Relaxed structures: Ca3YNi8

One point defect at a time was put into Ca3YNi8: Ca vacancy (next to 3 Ca, 12 Ni and 1 Y); Y-on-Ca antisite (next to 3 Ca, 12 Ni and 1 Y); Ca-on-Ni antisite (site 2 of 4). The perfect cell has 36 atoms. Its lattice was held, and the atoms relaxed.

Ca3YNi8 (Cm), relaxed in r2SCAN:
{"group": "Cm", "cell": {"a": 8.721, "b": 5.035, "c": 8.709, "beta": 109.5}, "sites": [["Ca", "2a", 0.0045, 0.5, 0.5135], ["Ca", "2a", 0.3762, 0.5, 0.6288], ["Ca", "2a", 0.5, 0.5, 0.9998], ["Ni", "2a", 0.1897, 0, 0.5691], ["Ni", "2a", 0.1898, 0.5, 0.0693], ["Ni", "2a", 0.4394, 0, 0.8227], ["Ni", "2a", 0.44, 0.5, 0.3158], ["Ni", "4b", 0.1879, 0.248, 0.3158], ["Ni", "4b", 0.1916, 0.2479, 0.8226], ["Y", "2a", 0.378, 0, 0.1342]]}

Ca3YNi8 (Cm), relaxed in PBEsol:
{"group": "Cm", "cell": {"a": 8.658, "b": 4.999, "c": 8.649, "beta": 109.49}, "sites": [["Ca", "2a", 0, 0, 0], ["Ca", "2a", 0.0044, 0.5, 0.5133], ["Ca", "2a", 0.3763, 0.5, 0.629], ["Ni", "2a", 0.1897, 0, 0.5691], ["Ni", "2a", 0.1898, 0.5, 0.0693], ["Ni", "2a", 0.4395, 0, 0.8226], ["Ni", "2a", 0.4399, 0.5, 0.3159], ["Ni", "4b", 0.188, 0.2482, 0.3159], ["Ni", "4b", 0.1915, 0.248, 0.8226], ["Y", "2a", 0.378, 0, 0.134]]}

Ca3YNi8 (Cm), relaxed in r2SCAN+rVV10:
{"group": "Cm", "cell": {"a": 8.683, "b": 5.013, "c": 8.673, "beta": 109.5}, "sites": [["Ca", "2a", 0, 0, 0.0002], ["Ca", "2a", 0.1238, 0, 0.3712], ["Ca", "2a", 0.4955, 0, 0.4865], ["Ni", "2a", 0.0599, 0, 0.684], ["Ni", "2a", 0.0606, 0.5, 0.1775], ["Ni", "2a", 0.3102, 0, 0.9307], ["Ni", "2a", 0.3103, 0.5, 0.4309], ["Ni", "4b", 0.3085, 0.252, 0.1776], ["Ni", "4b", 0.312, 0.252, 0.684], ["Y", "2a", 0.122, 0.5, 0.8658]]}

A neutral Ca vacancy (next to 3 Ca, 12 Ni and 1 Y) in Ca3YNi8 (Cm), 36-atom cell, relaxed in r2SCAN:
35
Lattice="0 2.9069 -8.2098 0 8.7206 0 7.5523 -4.3603 0" pbc="T T T"
Ni 5.032 0.001 -7.643
Ni 2.517 4.351 -7.602
Ni 0.003 8.722 -7.643
Y 0.003 5.812 -7.115
Y 5.031 5.812 -7.115
Y 2.517 1.461 -6.679
Ni 5.117 1.517 -5.653
Ni 7.47 5.877 -5.653
Ni 1.277 7.896 -5.655
Ni 3.758 7.896 -5.655
Ni 6.251 -0.706 -5.611
Ni 1.154 3.669 -5.644
Ni 3.881 3.669 -5.644
Ni 6.337 3.655 -5.611
Ni 2.517 5.776 -5.608
Ca -0.001 5.817 -3.909
Ca 5.036 5.817 -3.909
Ni 7.403 -1.367 -3.546
Ni 5.185 2.993 -3.546
Ni 2.517 7.091 -3.536
Ca 4.564 0.267 -3.23
Ca 2.517 3.85 -3.229
Ca 0.47 8.988 -3.23
Ni 6.294 -2.161 -1.465
Ni 7.519 -0.011 -1.467
Ni 6.293 2.2 -1.465
Ni 5.068 4.349 -1.467
Ni 1.242 2.198 -1.362
Ni 3.793 2.198 -1.362
Ni 1.289 6.53 -1.445
Ni 3.746 6.53 -1.445
Ni 2.517 -0.06 -1.319
Ca 5.01 -0.038 -0.061
Ca 2.517 4.436 -0.065
Ca 0.025 8.682 -0.061

A neutral Ca vacancy (next to 3 Ca, 12 Ni and 1 Y) in Ca3YNi8 (Cm), 36-atom cell, relaxed in PBEsol:
35
Lattice="0 2.886 -8.1528 0 8.6579 0 7.498 -4.3289 0" pbc="T T T"
Ni 4.997 0.001 -7.59
Ni 2.499 4.323 -7.554
Ni 0.002 8.659 -7.59
Y 0.002 5.771 -7.068
Y 4.997 5.771 -7.068
Y 2.499 1.449 -6.655
Ni 6.21 -0.703 -5.574
Ni 5.073 1.498 -5.61
Ni 1.158 3.641 -5.603
Ni 3.841 3.641 -5.603
Ni 6.286 3.626 -5.574
Ni 2.499 5.739 -5.57
Ni 7.424 5.827 -5.61
Ni 1.264 7.848 -5.611
Ni 3.734 7.848 -5.611
Ca 0 5.775 -3.893
Ca 4.999 5.775 -3.893
Ni 7.361 -1.364 -3.521
Ni 5.136 2.965 -3.521
Ni 2.499 7.053 -3.51
Ca 4.561 0.248 -3.192
Ca 2.499 3.853 -3.191
Ca 0.437 8.906 -3.192
Ni 6.245 -2.145 -1.456
Ni 7.465 -0.008 -1.457
Ni 6.251 2.184 -1.456
Ni 5.032 4.321 -1.457
Ni 1.231 2.182 -1.363
Ni 3.768 2.182 -1.363
Ni 1.277 6.48 -1.435
Ni 3.722 6.48 -1.435
Ni 2.499 -0.056 -1.32
Ca 4.974 -0.034 -0.052
Ca 2.499 4.396 -0.056
Ca 0.025 8.624 -0.052

A neutral Ca vacancy (next to 3 Ca, 12 Ni and 1 Y) in Ca3YNi8 (Cm), 36-atom cell, relaxed in r2SCAN+rVV10:
35
Lattice="0 2.8944 -8.1756 0 8.6831 0 7.5198 -4.3416 0" pbc="T T T"
Ni 5.01 0.001 -7.612
Ni 2.507 4.333 -7.572
Ni 0.003 8.684 -7.612
Y 0.003 5.788 -7.087
Y 5.011 5.788 -7.087
Y 2.507 1.453 -6.658
Ni 6.225 -0.703 -5.586
Ni 5.092 1.508 -5.626
Ni 6.308 3.638 -5.586
Ni 1.154 3.652 -5.618
Ni 3.859 3.652 -5.618
Ni 2.507 5.752 -5.584
Ni 7.441 5.849 -5.626
Ni 1.271 7.865 -5.628
Ni 3.742 7.865 -5.628
Ca -0.001 5.792 -3.897
Ca 5.014 5.792 -3.897
Ni 7.375 -1.364 -3.531
Ni 5.159 2.978 -3.531
Ni 2.507 7.064 -3.52
Ca 4.554 0.26 -3.211
Ca 2.507 3.844 -3.21
Ca 0.459 8.943 -3.211
Ni 6.265 -2.15 -1.462
Ni 7.485 -0.009 -1.463
Ni 6.268 2.191 -1.462
Ni 5.048 4.332 -1.463
Ni 1.237 2.187 -1.364
Ni 3.776 2.187 -1.364
Ni 1.283 6.5 -1.44
Ni 3.73 6.5 -1.44
Ni 2.507 -0.058 -1.318
Ca 4.989 -0.036 -0.058
Ca 2.507 4.414 -0.062
Ca 0.025 8.647 -0.058

A neutral Y-on-Ca antisite (next to 3 Ca, 12 Ni and 1 Y) in Ca3YNi8 (Cm), 36-atom cell, relaxed in r2SCAN:
36
Lattice="0 2.9069 -8.2098 0 8.7206 0 7.5523 -4.3603 0" pbc="T T T"
Ca 0.001 2.913 -8.205
Ca 5.034 2.913 -8.205
Ca 2.517 7.257 -8.205
Ni 5.036 0 -7.639
Ni 2.517 4.362 -7.643
Ni 7.551 4.36 -7.639
Y 2.517 1.452 -7.154
Y -0.001 5.814 -7.106
Y 5.035 5.814 -7.106
Ni 6.311 -0.736 -5.621
Ni 5.01 1.458 -5.602
Ni 1.269 3.611 -5.603
Ni 3.766 3.611 -5.603
Ni 6.277 3.625 -5.621
Ni 2.517 5.832 -5.621
Ni 1.274 8.013 -5.602
Ni 3.761 8.013 -5.602
Ni 0.025 10.178 -5.602
Y 2.517 1.453 -3.997
Ca 0 5.814 -4.005
Ca 5.035 5.814 -4.005
Ni 0.043 2.882 -3.538
Ni 4.992 2.882 -3.538
Ni 2.517 7.314 -3.541
Ca 5.084 -0.028 -3.031
Ca 7.503 4.333 -3.031
Ca 2.517 4.415 -3.03
Ni 2.517 0.002 -1.496
Ni 1.257 2.181 -1.487
Ni 3.778 2.181 -1.487
Ni 1.262 6.551 -1.458
Ni 3.773 6.551 -1.458
Ni 6.309 -2.178 -1.449
Ni 6.278 2.182 -1.449
Ni 0.008 4.346 -1.448
Ni 5.027 4.346 -1.448

A neutral Y-on-Ca antisite (next to 3 Ca, 12 Ni and 1 Y) in Ca3YNi8 (Cm), 36-atom cell, relaxed in PBEsol:
36
Lattice="0 2.886 -8.1528 0 8.6579 0 7.498 -4.3289 0" pbc="T T T"
Ca 0 2.891 -8.147
Ca 4.999 2.891 -8.147
Ca 2.499 7.206 -8.147
Ni 5 0 -7.586
Ni 2.499 4.33 -7.59
Ni 7.497 4.329 -7.586
Y 2.499 1.442 -7.105
Y 0 5.772 -7.059
Y 4.999 5.772 -7.059
Ni 6.264 -0.73 -5.58
Ni 4.975 1.446 -5.564
Ni 1.26 3.586 -5.564
Ni 3.739 3.586 -5.564
Ni 6.232 3.599 -5.58
Ni 2.499 5.789 -5.581
Ni 1.263 7.955 -5.564
Ni 3.735 7.955 -5.564
Ni 0.024 10.104 -5.564
Y 2.499 1.443 -3.972
Ca 0 5.772 -3.978
Ca 4.999 5.772 -3.978
Ni 0.041 2.863 -3.513
Ni 4.958 2.863 -3.513
Ni 2.499 7.26 -3.516
Ca 5.046 -0.027 -3.008
Ca 7.45 4.302 -3.008
Ca 2.499 4.382 -3.008
Ni 2.499 0.003 -1.484
Ni 1.249 2.165 -1.476
Ni 3.75 2.165 -1.476
Ni 6.263 -2.164 -1.44
Ni 6.233 2.165 -1.44
Ni 0.008 4.315 -1.439
Ni 4.991 4.315 -1.439
Ni 1.253 6.504 -1.449
Ni 3.746 6.504 -1.449

A neutral Y-on-Ca antisite (next to 3 Ca, 12 Ni and 1 Y) in Ca3YNi8 (Cm), 36-atom cell, relaxed in r2SCAN+rVV10:
36
Lattice="0 2.8944 -8.1756 0 8.6831 0 7.5198 -4.3416 0" pbc="T T T"
Ca 0 2.9 -8.171
Ca 5.013 2.9 -8.171
Ca 2.507 7.226 -8.171
Ni 5.015 0 -7.608
Ni 2.507 4.343 -7.612
Ni 7.518 4.341 -7.608
Y 2.507 1.446 -7.125
Y 0 5.789 -7.077
Y 5.014 5.789 -7.077
Ni 6.283 -0.732 -5.595
Ni 4.99 1.451 -5.578
Ni 1.263 3.597 -5.579
Ni 3.751 3.597 -5.579
Ni 6.25 3.609 -5.595
Ni 2.507 5.806 -5.596
Ni 1.267 7.978 -5.578
Ni 3.746 7.978 -5.578
Ni 0.024 10.134 -5.578
Y 2.507 1.447 -3.981
Ca 0 5.789 -3.989
Ca 5.014 5.789 -3.989
Ni 0.04 2.871 -3.522
Ni 4.973 2.871 -3.522
Ni 2.507 7.281 -3.525
Ca 5.062 -0.027 -3.018
Ca 7.471 4.314 -3.018
Ca 2.507 4.396 -3.018
Ni 2.507 0.002 -1.489
Ni 1.251 2.171 -1.481
Ni 3.762 2.171 -1.481
Ni 1.256 6.522 -1.454
Ni 3.757 6.522 -1.454
Ni 6.281 -2.17 -1.444
Ni 6.252 2.172 -1.444
Ni 0.008 4.328 -1.444
Ni 5.005 4.328 -1.444

A neutral Ca-on-Ni antisite (site 2 of 4) in Ca3YNi8 (Cm), 36-atom cell, relaxed in r2SCAN:
36
Lattice="0 2.9069 -8.2098 0 8.7206 0 7.5523 -4.3603 0" pbc="T T T"
Ca 5.031 2.91 -8.18
Ca 2.522 7.27 -8.18
Ni 4.967 0.003 -7.642
Ni 2.585 4.363 -7.642
Ni 0 8.717 -7.643
Y 2.524 1.45 -7.137
Y 0 5.822 -7.088
Y 5.029 5.81 -7.137
Ni 6.236 -0.7 -5.734
Ni 1.316 3.66 -5.734
Ni 0 10.122 -5.726
Ni 5.048 1.464 -5.609
Ni 3.781 3.611 -5.603
Ni 6.275 3.647 -5.609
Ni 2.504 5.824 -5.609
Ni 1.277 8.007 -5.609
Ni 3.771 7.971 -5.603
Ca 2.624 1.393 -4.055
Ca 4.928 5.753 -4.055
Ca 0 5.933 -4.034
Ca 0 2.906 -3.546
Ni 5.035 2.907 -3.538
Ni 2.517 7.267 -3.538
Ca 4.941 0.054 -2.98
Ca 2.611 4.414 -2.98
Ca 0 8.614 -3
Ni 2.508 -0.009 -1.462
Ni 3.783 2.2 -1.471
Ni 6.276 2.17 -1.46
Ni 5.044 4.351 -1.462
Ni 1.276 6.53 -1.46
Ni 3.769 6.56 -1.471
Ni 0 4.415 -1.359
Ni 6.233 -2.209 -1.348
Ni 1.32 2.151 -1.348
Ca 0 8.714 -0.018

A neutral Ca-on-Ni antisite (site 2 of 4) in Ca3YNi8 (Cm), 36-atom cell, relaxed in PBEsol:
36
Lattice="0 2.886 -8.1528 0 8.6579 0 7.498 -4.3289 0" pbc="T T T"
Ca 4.995 2.888 -8.122
Ca 2.503 7.217 -8.122
Ni 4.933 0.002 -7.589
Ni 2.565 4.331 -7.589
Ni 0 8.654 -7.589
Y 2.505 1.44 -7.089
Y 4.993 5.769 -7.089
Y 0 5.78 -7.035
Ni 6.203 -0.702 -5.693
Ni 1.295 3.627 -5.693
Ni 0 10.063 -5.686
Ni 5.011 1.451 -5.569
Ni 3.753 3.587 -5.564
Ni 6.232 3.621 -5.569
Ni 2.487 5.78 -5.569
Ni 1.265 7.95 -5.569
Ni 3.745 7.916 -5.564
Ca 2.601 1.385 -4.025
Ca 4.897 5.714 -4.025
Ca 0 5.885 -4.003
Ca 0 2.885 -3.52
Ni 4.999 2.886 -3.513
Ni 2.499 7.215 -3.513
Ca 4.908 0.051 -2.961
Ca 2.59 4.38 -2.961
Ca 0 8.556 -2.982
Ni 2.491 -0.008 -1.453
Ni 3.756 2.182 -1.461
Ni 6.233 2.154 -1.451
Ni 5.007 4.321 -1.453
Ni 1.265 6.483 -1.451
Ni 3.742 6.511 -1.461
Ni 6.2 -2.186 -1.34
Ni 1.298 2.143 -1.34
Ni 0 4.37 -1.349
Ca 0 8.652 -0.021

A neutral Ca-on-Ni antisite (site 2 of 4) in Ca3YNi8 (Cm), 36-atom cell, relaxed in r2SCAN+rVV10:
36
Lattice="0 2.8944 -8.1756 0 8.6831 0 7.5198 -4.3416 0" pbc="T T T"
Ca 5.009 2.897 -8.147
Ca 2.511 7.239 -8.147
Ni 4.947 0.002 -7.611
Ni 2.573 4.344 -7.611
Ni 0 8.68 -7.611
Y 2.513 1.443 -7.106
Y 0 5.798 -7.056
Y 5.007 5.785 -7.106
Ni 6.212 -0.698 -5.707
Ni 1.308 3.643 -5.707
Ni 0 10.082 -5.7
Ni 5.026 1.457 -5.584
Ni 3.764 3.596 -5.578
Ni 6.249 3.631 -5.584
Ni 2.494 5.798 -5.584
Ni 3.756 7.938 -5.578
Ni 1.271 7.973 -5.584
Ca 2.611 1.387 -4.037
Ca 4.909 5.729 -4.037
Ca 0 5.906 -4.017
Ca 0 2.893 -3.53
Ni 5.014 2.894 -3.523
Ni 2.506 7.236 -3.523
Ca 4.921 0.053 -2.969
Ca 2.599 4.394 -2.969
Ca 0 8.578 -2.988
Ni 2.497 -0.009 -1.457
Ni 3.766 2.19 -1.466
Ni 6.25 2.16 -1.455
Ni 5.023 4.333 -1.457
Ni 1.27 6.502 -1.455
Ni 3.754 6.531 -1.466
Ni 0 4.393 -1.354
Ni 6.209 -2.198 -1.344
Ni 1.311 2.143 -1.344
Ca 0 8.676 -0.019
